Relaxed structures: InAl3PAs3

Films of InAl3PAs3 with (11-20) faces were cut to different thicknesses. Each has the bulk's composition, and bare surfaces. Indices refer to the conventional cell of the ordered crystal (P3m1). The in-plane lattice was held at the bulk's, and all atoms relaxed.

InAl3PAs3 (P3m1), relaxed in HSE06:
{"group": "P3m1", "cell": {"a": 4.042, "c": 13.331}, "sites": [["Al", "1b", "1/3", "2/3", 0.4987], ["Al", "1c", "2/3", "1/3", 0.2523], ["Al", "1c", "2/3", "1/3", 0.7444], ["As", "1b", "1/3", "2/3", 0.684], ["As", "1c", "2/3", "1/3", 0.4377], ["As", "1c", "2/3", "1/3", 0.9283], ["In", "1b", "1/3", "2/3", 0.0074], ["P", "1b", "1/3", "2/3", 0.1992]]}

The (11-20) surface of InAl3PAs3 (P3m1), 4.0 Å film, relaxed in HSE06:
16
Lattice="13.3314 0 0 0 7.0008 0 0 0 15.0167" pbc="T T F"
As 1.084 5.842 6.075
As 4.291 1.169 6.326
As 7.59 5.924 6.325
P 10.851 1.058 6.484
Al 3.247 6.151 7.121
In 13.234 0.837 7.216
Al 6.518 0.888 7.206
Al 9.818 6.134 7.219
Al 9.818 2.634 7.797
In 13.234 4.337 7.801
Al 6.518 4.388 7.811
Al 3.247 2.651 7.896
P 10.851 4.559 8.532
As 7.59 2.424 8.692
As 4.291 4.67 8.691
As 1.084 2.341 8.942

The (11-20) surface of InAl3PAs3 (P3m1), 4.0 Å film, relaxed in PBEsol:
16
Lattice="13.3022 0 0 0 6.9862 0 0 0 15.0167" pbc="T T F"
As 1.083 5.845 6.069
As 4.285 1.165 6.301
As 7.573 5.912 6.303
P 10.829 1.044 6.462
Al 3.24 6.144 7.141
In 13.201 0.84 7.235
Al 6.503 0.884 7.217
Al 9.794 6.111 7.229
Al 9.794 2.617 7.787
In 13.201 4.333 7.782
Al 6.503 4.377 7.8
Al 3.24 2.651 7.876
P 10.829 4.537 8.554
As 7.573 2.419 8.714
As 4.285 4.658 8.715
As 1.083 2.352 8.948

The (11-20) surface of InAl3PAs3 (P3m1), 4.0 Å film, relaxed in r2SCAN:
16
Lattice="13.3408 0 0 0 6.9958 0 0 0 15.0167" pbc="T T F"
As 1.086 5.834 6.074
As 4.293 1.166 6.338
As 7.596 5.923 6.339
P 10.859 1.06 6.486
Al 3.247 6.143 7.115
In 13.244 0.835 7.215
Al 6.521 0.89 7.202
Al 9.826 6.132 7.218
Al 9.826 2.634 7.798
In 13.244 4.333 7.802
Al 6.521 4.388 7.815
Al 3.247 2.645 7.901
P 10.859 4.558 8.531
As 7.596 2.425 8.678
As 4.293 4.664 8.679
As 1.086 2.336 8.943

The (11-20) surface of InAl3PAs3 (P3m1), 6.1 Å film, relaxed in HSE06:
24
Lattice="13.3314 0 0 0 7.0008 0 0 0 17.0335" pbc="T T F"
As 0.987 5.611 6.112
As 4.238 1.311 6.318
As 7.529 5.71 6.327
P 10.709 1.266 6.437
In 13.149 0.818 6.732
Al 6.519 0.814 6.911
Al 3.212 6.202 6.868
Al 9.793 6.209 6.975
As 1.047 2.307 8.517
Al 3.559 2.256 8.517
Al 10.107 2.287 8.517
As 7.573 2.371 8.517
As 4.268 4.683 8.517
P 10.81 4.677 8.517
In 0.13 4.774 8.517
Al 6.798 4.777 8.517
Al 6.519 0.814 10.122
Al 9.793 6.209 10.058
Al 3.212 6.202 10.166
In 13.149 0.818 10.301
P 10.709 1.266 10.597
As 4.238 1.311 10.716
As 7.529 5.71 10.707
As 0.987 5.611 10.922

The (11-20) surface of InAl3PAs3 (P3m1), 6.1 Å film, relaxed in PBEsol:
24
Lattice="13.3022 0 0 0 6.9862 0 0 0 17.0335" pbc="T T F"
As 0.978 5.59 6.111
As 4.224 1.316 6.303
As 7.511 5.688 6.312
P 10.684 1.271 6.423
In 13.116 0.808 6.757
Al 6.5 0.802 6.929
Al 3.197 6.198 6.889
Al 9.767 6.203 6.992
Al 3.569 2.236 8.517
As 1.056 2.314 8.517
Al 10.096 2.267 8.517
As 7.564 2.375 8.517
As 4.269 4.666 8.517
P 10.792 4.656 8.517
In 0.126 4.782 8.517
Al 6.795 4.786 8.517
Al 9.767 6.203 10.042
Al 6.5 0.802 10.105
Al 3.197 6.198 10.145
In 13.116 0.808 10.276
P 10.684 1.271 10.611
As 4.224 1.316 10.73
As 7.511 5.688 10.721
As 0.978 5.59 10.922

The (11-20) surface of InAl3PAs3 (P3m1), 6.1 Å film, relaxed in r2SCAN:
24
Lattice="13.3408 0 0 0 6.9958 0 0 0 17.0335" pbc="T T F"
As 0.992 5.606 6.112
As 4.242 1.305 6.324
As 7.535 5.712 6.334
P 10.716 1.263 6.436
In 13.159 0.82 6.729
Al 6.524 0.82 6.906
Al 3.218 6.19 6.862
Al 9.8 6.2 6.971
As 1.049 2.308 8.517
Al 3.555 2.258 8.517
Al 10.109 2.285 8.517
As 7.578 2.372 8.517
As 4.27 4.678 8.517
P 10.817 4.672 8.517
In 0.128 4.773 8.517
Al 6.797 4.771 8.517
Al 6.524 0.82 10.127
Al 9.8 6.2 10.063
Al 3.218 6.19 10.172
In 13.159 0.82 10.305
P 10.716 1.263 10.597
As 4.242 1.305 10.71
As 7.535 5.712 10.7
As 0.992 5.606 10.922

The (11-20) surface of InAl3PAs3 (P3m1), 8.1 Å film, relaxed in HSE06:
32
Lattice="13.3314 0 0 0 7.0008 0 0 0 19.0502" pbc="T T F"
As 0.992 5.668 6.007
As 4.239 1.278 6.335
As 7.514 5.745 6.322
P 10.691 1.219 6.493
In 13.124 0.788 6.83
Al 3.165 6.213 6.943
Al 6.485 0.79 7.047
Al 9.729 6.212 7.12
In 0.052 4.72 8.293
Al 3.495 2.306 8.431
Al 6.748 4.725 8.414
As 1.014 2.311 8.533
Al 10.079 2.32 8.483
As 4.249 4.681 8.517
P 10.791 4.662 8.545
As 7.566 2.369 8.563
As 4.249 1.18 10.533
P 10.791 1.161 10.505
As 1.014 5.812 10.518
As 7.566 5.87 10.487
Al 6.748 1.224 10.637
Al 3.495 5.807 10.619
Al 10.079 5.82 10.567
In 0.052 1.219 10.757
Al 9.729 2.711 11.93
Al 6.485 4.291 12.003
Al 3.165 2.713 12.107
In 13.124 4.289 12.22
P 10.691 4.72 12.557
As 7.514 2.244 12.728
As 4.239 4.779 12.715
As 0.992 2.168 13.043

The (11-20) surface of InAl3PAs3 (P3m1), 8.1 Å film, relaxed in PBEsol:
32
Lattice="13.3022 0 0 0 6.9862 0 0 0 19.0502" pbc="T T F"
As 0.986 5.653 6.004
As 4.226 1.283 6.327
As 7.492 5.727 6.309
P 10.666 1.22 6.487
In 13.089 0.772 6.869
Al 3.144 6.215 6.974
Al 6.461 0.774 7.08
Al 9.695 6.208 7.15
In 0.051 4.719 8.292
Al 3.497 2.293 8.435
Al 6.742 4.724 8.414
As 1.017 2.315 8.545
Al 10.069 2.306 8.49
P 10.774 4.643 8.546
As 4.247 4.666 8.518
As 7.559 2.371 8.567
P 10.774 1.15 10.504
As 4.247 1.173 10.532
As 1.017 5.808 10.506
As 7.559 5.864 10.483
Al 6.742 1.231 10.637
Al 3.497 5.786 10.615
Al 10.069 5.799 10.561
In 0.051 1.226 10.758
Al 9.695 2.715 11.901
Al 6.461 4.267 11.97
Al 3.144 2.722 12.076
In 13.089 4.265 12.181
P 10.666 4.713 12.563
As 7.492 2.234 12.741
As 4.226 4.776 12.723
As 0.986 2.16 13.046

The (11-20) surface of InAl3PAs3 (P3m1), 8.1 Å film, relaxed in r2SCAN:
32
Lattice="13.3408 0 0 0 6.9958 0 0 0 19.0502" pbc="T T F"
As 0.997 5.661 6.007
As 4.24 1.274 6.344
As 7.519 5.744 6.332
P 10.702 1.218 6.494
In 13.138 0.789 6.828
Al 3.173 6.199 6.932
Al 6.492 0.799 7.033
Al 9.741 6.203 7.107
In 0.048 4.72 8.293
Al 3.493 2.307 8.434
Al 6.748 4.72 8.418
As 1.016 2.313 8.532
Al 10.08 2.319 8.482
As 4.251 4.677 8.514
P 10.795 4.659 8.542
As 7.568 2.367 8.556
As 4.251 1.179 10.536
P 10.795 1.161 10.509
As 1.016 5.811 10.518
As 7.568 5.865 10.494
Al 6.748 1.222 10.632
Al 3.493 5.805 10.616
Al 10.08 5.816 10.568
In 0.048 1.222 10.757
Al 9.741 2.705 11.944
Al 6.492 4.297 12.017
Al 3.173 2.701 12.118
In 13.138 4.287 12.223
P 10.702 4.716 12.556
As 7.519 2.246 12.718
As 4.24 4.772 12.706
As 0.997 2.163 13.043

The (11-20) surface of InAl3PAs3 (P3m1), 10.1 Å film, relaxed in HSE06:
40
Lattice="13.3314 0 0 0 7.0008 0 0 0 21.067" pbc="T T F"
As 0.974 5.638 6.009
As 4.226 1.279 6.337
As 7.5 5.724 6.357
P 10.662 1.222 6.522
In 13.1 0.775 6.748
Al 3.147 6.214 6.928
Al 6.471 0.782 7.028
Al 9.71 6.212 7.141
In 0.035 4.729 8.321
As 1.015 2.328 8.395
Al 3.492 2.303 8.442
Al 10.052 2.316 8.527
As 7.553 2.377 8.523
As 4.238 4.675 8.499
Al 6.733 4.725 8.463
P 10.779 4.652 8.561
In 0.001 1.22 10.533
As 4.248 1.194 10.533
Al 6.737 1.191 10.533
P 10.756 1.183 10.533
As 0.976 5.805 10.533
Al 3.445 5.844 10.533
As 7.558 5.839 10.533
Al 10.069 5.842 10.533
Al 10.052 2.316 12.54
As 7.553 2.377 12.544
P 10.779 4.652 12.506
Al 3.492 2.303 12.625
As 4.238 4.675 12.568
Al 6.733 4.725 12.604
As 1.015 2.328 12.672
In 0.035 4.729 12.746
Al 9.71 6.212 13.926
Al 6.471 0.782 14.038
Al 3.147 6.214 14.139
In 13.1 0.775 14.319
P 10.662 1.222 14.545
As 4.226 1.279 14.73
As 7.5 5.724 14.71
As 0.974 5.638 15.058

The (11-20) surface of InAl3PAs3 (P3m1), 10.1 Å film, relaxed in PBEsol:
40
Lattice="13.3022 0 0 0 6.9862 0 0 0 21.067" pbc="T T F"
As 0.966 5.615 6.015
As 4.21 1.285 6.331
As 7.478 5.703 6.349
P 10.633 1.225 6.517
In 13.062 0.756 6.785
Al 3.122 6.217 6.962
Al 6.443 0.764 7.06
Al 9.673 6.211 7.174
In 0.033 4.728 8.33
As 1.018 2.33 8.399
Al 3.493 2.292 8.448
Al 10.039 2.305 8.532
As 7.544 2.379 8.521
As 4.234 4.661 8.501
Al 6.726 4.725 8.466
P 10.76 4.635 8.565
In 0.004 1.224 10.533
As 4.248 1.187 10.533
Al 6.735 1.195 10.533
P 10.739 1.175 10.533
As 0.979 5.797 10.533
Al 3.446 5.826 10.533
As 7.553 5.831 10.533
Al 10.06 5.825 10.533
Al 10.039 2.305 12.535
As 7.544 2.379 12.546
P 10.76 4.635 12.502
Al 3.493 2.292 12.619
As 4.234 4.661 12.566
Al 6.726 4.725 12.601
As 1.018 2.33 12.668
In 0.033 4.728 12.737
Al 9.673 6.211 13.893
Al 6.443 0.764 14.007
Al 3.122 6.217 14.105
In 13.062 0.756 14.282
P 10.633 1.225 14.55
As 4.21 1.285 14.736
As 7.478 5.703 14.718
As 0.966 5.615 15.052

The (11-20) surface of InAl3PAs3 (P3m1), 10.1 Å film, relaxed in r2SCAN:
40
Lattice="13.3408 0 0 0 6.9958 0 0 0 21.067" pbc="T T F"
As 0.981 5.631 6.009
As 4.231 1.275 6.345
As 7.505 5.724 6.365
P 10.673 1.22 6.521
In 13.114 0.776 6.746
Al 3.156 6.201 6.92
Al 6.479 0.789 7.019
Al 9.72 6.202 7.128
In 0.033 4.729 8.322
As 1.018 2.329 8.397
Al 3.491 2.303 8.445
Al 10.055 2.315 8.524
As 7.557 2.376 8.523
As 4.241 4.67 8.5
Al 6.735 4.72 8.465
P 10.784 4.648 8.559
As 4.25 1.194 10.533
Al 6.737 1.19 10.533
P 10.758 1.183 10.533
In 13.337 1.221 10.533
As 0.979 5.802 10.533
Al 3.445 5.84 10.533
As 7.559 5.834 10.533
Al 10.068 5.837 10.533
Al 10.055 2.315 12.543
As 7.557 2.376 12.544
P 10.784 4.648 12.508
Al 3.491 2.303 12.622
As 4.241 4.67 12.567
Al 6.735 4.72 12.602
As 1.018 2.329 12.67
In 0.033 4.729 12.745
Al 9.72 6.202 13.939
Al 6.479 0.789 14.048
Al 3.156 6.201 14.147
In 13.114 0.776 14.321
P 10.673 1.22 14.546
As 4.231 1.275 14.722
As 7.505 5.724 14.702
As 0.981 5.631 15.058
